Relaxed structures: ZrSiO4

Films of ZrSiO4 were cut with (100) or (110) faces. Each has the bulk's composition, and bare surfaces. The in-plane lattice was held at the bulk's, and all atoms relaxed.

The (100) surface of ZrSiO4 (I41/amd), 9.9 Å film, relaxed in PBEsol (VASP):
36
Lattice="5.9864 0 0 0 6.618 0 0 0 22.0607" pbc="T T F"
O 5.751 0 6.55
O 4.726 3.309 6.55
Si 4.522 0 7.607
O 3.368 1.19 7.589
O 1.122 2.119 7.589
Si 5.954 3.309 7.607
O 1.122 4.499 7.589
O 3.368 5.428 7.589
Zr 1.437 0 7.772
Zr 3.053 3.309 7.772
O 5.5 0 8.962
O 4.976 3.309 8.962
O 1.877 0 9.812
O 2.613 3.309 9.812
Si 2.974 0 11.03
Zr 5.943 0 11.03
O 4.05 1.229 11.03
O 0.44 2.08 11.03
Si 1.515 3.309 11.03
Zr 4.533 3.309 11.03
O 0.44 4.538 11.03
O 4.05 5.389 11.03
O 1.877 0 12.249
O 2.613 3.309 12.249
O 5.5 0 13.099
O 4.976 3.309 13.099
Zr 1.437 0 14.289
Zr 3.053 3.309 14.289
Si 4.522 0 14.454
O 3.368 1.19 14.471
O 1.122 2.119 14.471
Si 5.954 3.309 14.454
O 1.122 4.499 14.471
O 3.368 5.428 14.471
O 5.751 0 15.511
O 4.726 3.309 15.511
